Relaxed structures: Co3NiSi8

Hydrostatic pressure was applied to Co3NiSi8. The atoms and the lattice relaxed at each pressure.

Co3NiSi8 (Cmmm), at 4 GPa, relaxed in PBE (VASP):
{"group": "Cmmm", "cell": {"a": 7.55, "b": 10.66, "c": 3.762}, "sites": [["Co", "2a", 0, 0, 0], ["Co", "4f", 0.25, 0.25, 0.5], ["Ni", "2b", 0, 0.5, 0], ["Si", "4j", 0, 0.1249, 0.5], ["Si", "4j", 0, 0.372, 0.5], ["Si", "8p", 0.2465, 0.1256, 0]]}

Co3NiSi8 (Cmmm), at 8 GPa, relaxed in PBE (VASP):
{"group": "Cmmm", "cell": {"a": 7.5, "b": 10.589, "c": 3.737}, "sites": [["Co", "2a", 0, 0, 0], ["Co", "4f", 0.25, 0.25, 0.5], ["Ni", "2b", 0, 0.5, 0], ["Si", "4j", 0, 0.1249, 0.5], ["Si", "4j", 0, 0.3721, 0.5], ["Si", "8p", 0.2466, 0.1256, 0]]}

Co3NiSi8 (Cmmm), at 16 GPa, relaxed in PBE (VASP):
{"group": "Cmmm", "cell": {"a": 7.412, "b": 10.465, "c": 3.694}, "sites": [["Co", "2a", 0, 0, 0], ["Co", "4f", 0.25, 0.25, 0.5], ["Ni", "2b", 0, 0.5, 0], ["Si", "4j", 0, 0.1249, 0.5], ["Si", "4j", 0, 0.3723, 0.5], ["Si", "8p", 0.2469, 0.1255, 0]]}
